Relaxed structures: BaPbHgO2Br2

In BaPbHgO2Br2, every Br atom was replaced by Cl or I. Each began in the structure of BaPbHgO2Br2, and the atoms and the lattice relaxed within its symmetry.

BaPbHgO2Br2 (Cm), relaxed in r2SCAN (our DFT code):
{"group": "Cm", "cell": {"a": 12.02, "b": 4.152, "c": 8.374, "beta": 122.19}, "sites": [["Ba", "2a", 0.4994, 0.5, 0.996], ["Br", "2a", 0.1052, 0.5, 0.377], ["Br", "2a", 0.2474, 0.5, 0.0703], ["Hg", "2a", 0.1767, 0, 0.7251], ["O", "2a", 0.3646, 0, 0.7901], ["O", "2a", 0.4906, 0.5, 0.6662], ["Pb", "2a", 0.376, 0, 0.526]]}

BaPbHgO2Br2 (Cm), relaxed in PBEsol (our DFT code):
{"group": "Cm", "cell": {"a": 11.904, "b": 4.112, "c": 8.196, "beta": 122.19}, "sites": [["Ba", "2a", 0.4992, 0.5, 0.9956], ["Br", "2a", 0.1053, 0.5, 0.3794], ["Br", "2a", 0.2488, 0.5, 0.0756], ["Hg", "2a", 0.1774, 0, 0.7268], ["O", "2a", 0.3663, 0, 0.7929], ["O", "2a", 0.4893, 0.5, 0.6632], ["Pb", "2a", 0.3735, 0, 0.5172]]}

BaPbHgO2Br2 (Cm), relaxed in vdW-DF-C09 (SIESTA):
{"group": "Cm", "cell": {"a": 12.013, "b": 4.126, "c": 8.102, "beta": 122.44}, "sites": [["Ba", "2a", 0.4985, 0.5, 0.9956], ["Br", "2a", 0.1034, 0.5, 0.3847], ["Br", "2a", 0.2495, 0.5, 0.076], ["Hg", "2a", 0.1787, 0, 0.7285], ["O", "2a", 0.3689, 0, 0.7962], ["O", "2a", 0.4881, 0.5, 0.6601], ["Pb", "2a", 0.3726, 0, 0.5095]]}

BaPbHgO2Cl2 (Cm), relaxed in PBEsol (our DFT code):
{"group": "Cm", "cell": {"a": 11.71, "b": 4.047, "c": 7.85, "beta": 121.02}, "sites": [["Ba", "2a", 0.0046, 0, 0.0127], ["Cl", "2a", 0.0999, 0.5, 0.3767], ["Cl", "2a", 0.2405, 0.5, 0.0694], ["Hg", "2a", 0.18, 0, 0.7274], ["O", "2a", 0.37, 0, 0.7977], ["O", "2a", 0.4897, 0.5, 0.6581], ["Pb", "2a", 0.3751, 0, 0.5085]]}

BaPbHgO2Cl2 (Cm), relaxed in vdW-DF-C09 (SIESTA):
{"group": "Cm", "cell": {"a": 11.789, "b": 4.067, "c": 7.762, "beta": 121.37}, "sites": [["Ba", "2a", 0.0029, 0, 0.0117], ["Cl", "2a", 0.101, 0.5, 0.3838], ["Cl", "2a", 0.243, 0.5, 0.0716], ["Hg", "2a", 0.1804, 0, 0.7285], ["O", "2a", 0.3719, 0, 0.8002], ["O", "2a", 0.4878, 0.5, 0.6554], ["Pb", "2a", 0.3728, 0, 0.4994]]}

BaPbHgO2I2 (Cm), relaxed in PBEsol (our DFT code):
{"group": "Cm", "cell": {"a": 12.204, "b": 4.222, "c": 8.663, "beta": 123.16}, "sites": [["Ba", "2a", 0.4908, 0.5, 0.9714], ["Hg", "2a", 0.176, 0, 0.7266], ["I", "2a", 0.1066, 0.5, 0.3813], ["I", "2a", 0.2568, 0.5, 0.0843], ["O", "2a", 0.3627, 0, 0.7881], ["O", "2a", 0.491, 0.5, 0.6687], ["Pb", "2a", 0.3758, 0, 0.5303]]}

BaPbHgO2I2 (Cm), relaxed in HSE06 (our DFT code):
{"group": "Cm", "cell": {"a": 12.297, "b": 4.284, "c": 8.948, "beta": 122.58}, "sites": [["Ba", "2a", 0.4897, 0.5, 0.9678], ["Hg", "2a", 0.1749, 0, 0.7256], ["I", "2a", 0.1093, 0.5, 0.3786], ["I", "2a", 0.2533, 0.5, 0.0746], ["O", "2a", 0.3597, 0, 0.785], ["O", "2a", 0.4936, 0.5, 0.6744], ["Pb", "2a", 0.3794, 0, 0.5447]]}

BaPbHgO2I2 (Cm), relaxed in vdW-DF-C09 (SIESTA):
{"group": "Cm", "cell": {"a": 12.357, "b": 4.231, "c": 8.548, "beta": 123.5}, "sites": [["Ba", "2a", 0.4909, 0.5, 0.9725], ["Hg", "2a", 0.1777, 0, 0.7295], ["I", "2a", 0.1048, 0.5, 0.3859], ["I", "2a", 0.2561, 0.5, 0.0822], ["O", "2a", 0.3657, 0, 0.7924], ["O", "2a", 0.4894, 0.5, 0.6647], ["Pb", "2a", 0.3752, 0, 0.5235]]}

BaPbHgO2Cl2 (Cm), held on the lattice of BaPbHgO2Br2, relaxed in r2SCAN (our DFT code):
{"group": "Cm", "cell": {"a": 12.019, "b": 4.153, "c": 8.376, "beta": 122.2}, "sites": [["Ba", "2a", 0.0055, 0, 0.0098], ["Cl", "2a", 0.1119, 0.5, 0.3682], ["Cl", "2a", 0.2341, 0.5, 0.0478], ["Hg", "2a", 0.1765, 0, 0.7274], ["O", "2a", 0.3645, 0, 0.7943], ["O", "2a", 0.4911, 0.5, 0.6698], ["Pb", "2a", 0.3762, 0, 0.5334]]}

BaPbHgO2Cl2 (Cm), held on the lattice of BaPbHgO2Br2, relaxed in PBEsol (our DFT code):
{"group": "Cm", "cell": {"a": 11.904, "b": 4.112, "c": 8.197, "beta": 122.2}, "sites": [["Ba", "2a", 0.0053, 0, 0.0091], ["Cl", "2a", 0.1143, 0.5, 0.3718], ["Cl", "2a", 0.2345, 0.5, 0.0518], ["Hg", "2a", 0.177, 0, 0.729], ["O", "2a", 0.366, 0, 0.7973], ["O", "2a", 0.4896, 0.5, 0.6665], ["Pb", "2a", 0.3731, 0, 0.5252]]}

BaPbHgO2Cl2 (Cm), held on the lattice of BaPbHgO2Br2, relaxed in HSE06 (our DFT code):
{"group": "Cm", "cell": {"a": 12.043, "b": 4.16, "c": 8.428, "beta": 121.95}, "sites": [["Ba", "2a", 0.005, 0, 0.008], ["Cl", "2a", 0.1129, 0.5, 0.3615], ["Cl", "2a", 0.2321, 0.5, 0.0429], ["Hg", "2a", 0.1767, 0, 0.7305], ["O", "2a", 0.3632, 0, 0.7953], ["O", "2a", 0.4924, 0.5, 0.6724], ["Pb", "2a", 0.3776, 0, 0.5399]]}

BaPbHgO2Cl2 (Cm), held on the lattice of BaPbHgO2Br2, relaxed in vdW-DF-C09 (SIESTA):
{"group": "Cm", "cell": {"a": 12.014, "b": 4.126, "c": 8.102, "beta": 122.45}, "sites": [["Ba", "2a", 0.0028, 0, 0.0075], ["Cl", "2a", 0.1086, 0.5, 0.3801], ["Cl", "2a", 0.2384, 0.5, 0.0601], ["Hg", "2a", 0.1785, 0, 0.728], ["O", "2a", 0.3687, 0, 0.798], ["O", "2a", 0.4893, 0.5, 0.663], ["Pb", "2a", 0.3734, 0, 0.514]]}
